Crystal record: LaUAs2 (P4/mmm)

This crystal was built from USb (Pm-3m) by replacing Sb by As, then relaxing it anew from the rocksalt structure, then replacing 50% of the U by La in an ordered pattern.

Method
Structure relaxed by PBEsol in our DFT code. Also run on that structure: the hybrid HSE06 (our DFT code) and PBEsol+SOC (VASP).

Computing times, on virtual CPUs of a shared AMD EPYC server
Method | k-points | One run
PBEsol (our DFT code) | 9×9×6 | 83 s on 1 CPU
PBEsol+SOC (VASP) | 9×9×6 | not given
MGGAC (VASP) | 9×9×6 | not given
r2SCAN (VASP) | 9×9×6 | not given
HSE06 (our DFT code) | 9×9×6 | 4.4 min on 16 CPUs
One run is the wall time to compute the 4-atom cell from scratch, at fixed geometry with those k-points, plus any analysis of its bands, orbitals and charges, which differs between methods.

In compounds of U, Np and Pu the orbital moment opposes the spin and is usually the larger, so a spin moment doesn't compare with a measured moment. Several 5f metals to which DFT gives moments, such as δ-Pu and UAl2, really have no magnetic order. Spin-orbit coupling is strong in a 5f shell, and a method leaves it out unless its name or settings say otherwise. PBEsol: Without a Hubbard U, the 5f levels lie too near the Fermi level, and PBEsol's volumes for magnetic 5f compounds are typically 4 to 5% below the measured ones. HSE06: A partly filled 5f shell can settle in one of several states, which need not be the lowest, nor the same in every cell. PBEsol+SOC: Without a Hubbard U, the 5f levels lie too near the Fermi level. HSE06 tends to make a metal's bands too wide and its moments too large, so a GGA is often nearer to measurement. The spins were started parallel, and another order may lie lower.

Properties
Property | Method and value
Formation energy (eV/atom) | PBEsol gives −0.981
Spin moment per atom (μB) | PBEsol gives 0.62, HSE06 gives 0.71, PBEsol+SOC gives 0.50
Volume per atom (Å³) | PBEsol gives 25.58
Bulk modulus (GPa) | PBEsol gives 83

It has no band gap in PBEsol, and the states at the Fermi level are mainly U f. It has none in HSE06 either.

Stability
At 0 K, PBEsol finds no imaginary vibration at the zone centre.

Structure
{"space_group": "P4/mmm (No. 123)", "abc_angstrom": [4.169, 4.169, 5.887], "angles": [90, 90, 90], "sites": [["As", "1a", 0, 0, 0], ["As", "1d", 0.5, 0.5, 0.5], ["U", "1b", 0, 0, 0.5], ["La", "1c", 0.5, 0.5, 0]]}